Relaxed structures: AuTlAsCl

In AuTlAsCl at 2 GPa, every Au atom was replaced by Cu, Ag or Hg. Each began in the structure of AuTlAsCl, and the atoms and the lattice relaxed at 2 GPa within its symmetry.

CuTlAsCl (P3m1), at 2 GPa, relaxed in rev-vdW-DF2 (VASP):
{"group": "P3m1", "cell": {"a": 4.01, "c": 7.244}, "sites": [["As", "1a", 0, 0, 0.9367], ["Cl", "1c", "2/3", "1/3", 0.31], ["Cu", "1c", "2/3", "1/3", 0.9563], ["Tl", "1a", 0, 0, 0.5488]]}

AgTlAsCl (P3m1), at 2 GPa, relaxed in rev-vdW-DF2 (VASP):
{"group": "P3m1", "cell": {"a": 4.341, "c": 6.925}, "sites": [["Ag", "1c", "2/3", "1/3", 0.93], ["As", "1a", 0, 0, 0.9375], ["Cl", "1c", "2/3", "1/3", 0.3432], ["Tl", "1a", 0, 0, 0.541]]}

HgTlAsCl (P3m1), at 2 GPa, relaxed in rev-vdW-DF2 (VASP):
{"group": "P3m1", "cell": {"a": 4.787, "c": 5.913}, "sites": [["As", "1a", 0, 0, 0.938], ["Cl", "1c", "2/3", "1/3", 0.4378], ["Hg", "1c", "2/3", "1/3", 0.9379], ["Tl", "1a", 0, 0, 0.438]]}
